Relaxed structures: KLiTaNbO6

In KLiTaNbO6, every K atom was replaced by Na, Rb or Cs. Each began in the structure of KLiTaNbO6, and the atoms and the lattice relaxed within its symmetry.

RbLiTaNbO6 (R3m), relaxed in PBEsol (VASP):
{"group": "R3m", "cell": {"a": 5.617, "c": 14.029}, "sites": [["Li", "3a", 0, 0, 0.6985], ["Nb", "3a", 0, 0, 0.0035], ["O", "9b", 0.0007, 0.5004, 0.7635], ["O", "9b", 0.0094, 0.5047, 0.269], ["Rb", "3a", 0, 0, 0.2567], ["Ta", "3a", 0, 0, 0.5]]}

RbLiTaNbO6 (R3m), relaxed in LDA (our DFT code):
{"group": "R3m", "cell": {"a": 5.568, "c": 13.901}, "sites": [["Li", "3a", 0, 0, 0.3032], ["Nb", "3a", 0, 0, 0.9959], ["O", "9b", 0.1674, 0.3349, 0.5697], ["O", "9b", 0.1723, 0.3446, 0.0642], ["Rb", "3a", 0, 0, 0.7431], ["Ta", "3a", 0, 0, 0.4996]]}

RbLiTaNbO6 (R3m), relaxed in r2SCAN (our DFT code):
{"group": "R3m", "cell": {"a": 5.634, "c": 14.095}, "sites": [["Li", "3a", 0, 0, 0.3028], ["Nb", "3a", 0, 0, 0.9976], ["O", "9b", 0.001, 0.5005, 0.2359], ["O", "9b", 0.1711, 0.3422, 0.0636], ["Rb", "3a", 0, 0, 0.7435], ["Ta", "3a", 0, 0, 0.5013]]}

CsLiTaNbO6 (R3m), unstable to distortion according to a learned potential, relaxed in PBEsol (VASP):
{"group": "R3m", "cell": {"a": 5.69, "c": 14.261}, "sites": [["Cs", "3a", 0, 0, 0.7432], ["Li", "3a", 0, 0, 0.305], ["Nb", "3a", 0, 0, 0.9974], ["O", "9b", 0.0033, 0.5016, 0.2361], ["O", "9b", 0.1699, 0.3398, 0.0626], ["Ta", "3a", 0, 0, 0.502]]}

CsLiTaNbO6 (R3m), unstable to distortion according to a learned potential, relaxed in LDA (our DFT code):
{"group": "R3m", "cell": {"a": 5.637, "c": 14.11}, "sites": [["Cs", "3a", 0, 0, 0.7428], ["Li", "3a", 0, 0, 0.3064], ["Nb", "3a", 0, 0, 0.9965], ["O", "9b", 0.0022, 0.5011, 0.2361], ["O", "9b", 0.171, 0.342, 0.0628], ["Ta", "3a", 0, 0, 0.5012]]}

CsLiTaNbO6 (R3m), unstable to distortion according to a learned potential, relaxed in r2SCAN (our DFT code):
{"group": "R3m", "cell": {"a": 5.721, "c": 14.39}, "sites": [["Cs", "3a", 0, 0, 0.2564], ["Li", "3a", 0, 0, 0.6929], ["Nb", "3a", 0, 0, 0.0013], ["O", "9b", 0.0049, 0.5024, 0.2719], ["O", "9b", 0.1697, 0.3394, 0.098], ["Ta", "3a", 0, 0, 0.4962]]}

RbLiTaNbO6 (R3), held on the lattice of KLiTaNbO6, relaxed in PBEsol (VASP):
{"group": "R3", "cell": {"a": 5.528, "c": 13.903}, "sites": [["Li", "3a", 0, 0, 0.7045], ["Nb", "3a", 0, 0, 0.0043], ["O", "9b", 0.001, 0.5565, 0.7627], ["O", "9b", 0.0099, 0.4896, 0.2675], ["Rb", "3a", 0, 0, 0.2565], ["Ta", "3a", 0, 0, 0.5004]]}

RbLiTaNbO6 (R3), held on the lattice of KLiTaNbO6, relaxed in LDA (our DFT code):
{"group": "R3", "cell": {"a": 5.454, "c": 13.767}, "sites": [["Li", "3a", 0, 0, 0.7051], ["Nb", "3a", 0, 0, 0.0051], ["O", "9b", 0.0011, 0.5715, 0.7627], ["O", "9b", 0.011, 0.4869, 0.2671], ["Rb", "3a", 0, 0, 0.2565], ["Ta", "3a", 0, 0, 0.5005]]}

RbLiTaNbO6 (R3), held on the lattice of KLiTaNbO6, relaxed in r2SCAN (our DFT code):
{"group": "R3", "cell": {"a": 5.542, "c": 13.95}, "sites": [["Li", "3a", 0, 0, 0.703], ["Nb", "3a", 0, 0, 0.0033], ["O", "9b", 0.01, 0.4904, 0.2682], ["O", "9b", 0.1139, 0.7801, 0.0966], ["Rb", "3a", 0, 0, 0.2564], ["Ta", "3a", 0, 0, 0.4994]]}
